Relaxed structures: Co2Sn3

In Co2Sn3, every Sn atom was replaced by Si, Ga or Pb. Each began in the structure of Co2Sn3, and the atoms and the lattice relaxed within its symmetry.

Co2Si3 (P-4c2), unstable to distortion according to a learned potential, relaxed in PBEsol (VASP):
{"group": "P-4c2", "cell": {"a": 5.34, "c": 8.309}, "sites": [["Co", "2b", 0.5, 0.5, 0.25], ["Co", "2c", 0, 0, 0], ["Co", "4i", 0, 0.5, 0.369], ["Si", "4f", 0.1719, 0.1719, 0.75], ["Si", "8j", 0.2049, 0.3473, 0.0906]]}

Co2Ga3 (P-4c2), held on the lattice of Co2Sn3, spin-polarized, relaxed in PBEsol (VASP):
{"group": "P-4c2", "cell": {"a": 6.029, "c": 9.629}, "sites": [["Co", "2b", 0.5, 0.5, 0.25], ["Co", "2c", 0, 0, 0], ["Co", "4i", 0, 0.5, 0.3922], ["Ga", "4f", 0.2067, 0.2067, 0.75], ["Ga", "8j", 0.2389, 0.318, 0.0781]]}
